Relaxed structures: CdZnSSe

The amount of Br in CdZnSSe was varied, by putting it in place of one S atom (next to 4 Zn) in cells of 32 and 16 atoms. In each cell the atoms and the lattice relaxed.

Br substituting for S (next to 4 Zn) in CdZnSSe (P3m1), 12.5% Br, relaxed in PBE (VASP):
{"group": "P3m1", "cell": {"a": 8.318, "c": 13.689}, "sites": [["Br", "1a", 0, 0, 0.3089], ["Cd", "1a", 0, 0, 0.0182], ["Cd", "1c", "2/3", "1/3", 0.7397], ["Cd", "3d", 0.0012, 0.5006, 0.0134], ["Cd", "3d", 0.1662, 0.3325, 0.7403], ["S", "1b", "1/3", "2/3", 0.0824], ["S", "3d", 0.0002, 0.5001, 0.3096], ["S", "3d", 0.336, 0.168, 0.0829], ["Se", "1a", 0, 0, 0.8218], ["Se", "1c", "2/3", "1/3", 0.5427], ["Se", "3d", 0.1684, 0.3368, 0.5428], ["Se", "3d", 0.5, 0.0001, 0.8189], ["Zn", "1a", 0, 0, 0.504], ["Zn", "1b", "1/3", "2/3", 0.2531], ["Zn", "3d", 0.3768, 0.1884, 0.251], ["Zn", "3d", 0.5017, 0.0035, 0.4841]]}

Br substituting for S (next to 4 Zn) in CdZnSSe (P3m1), 25% Br, relaxed in PBE (VASP):
16
Lattice="2.0976 -3.6332 0 -4.1952 0 0 0 0 -27.7122" pbc="T T T"
Cd -2.098 -1.211 -27.636
Se -2.098 -1.211 -24.978
Cd 0 -2.422 -23.903
Se 0 -2.422 -21.233
Zn -2.098 -1.211 -20.455
S -2.098 -1.211 -18.099
Zn 0 0 -17.455
S 0 0 -15.093
Cd -2.098 -1.211 -14.252
Se -2.098 -1.211 -11.552
Cd 0 -2.422 -10.52
Se 0 -2.422 -7.773
Zn -2.098 -1.211 -7.237
Br -2.098 -1.211 -4.373
Zn 0 0 -3.197
S 0 0 -0.872
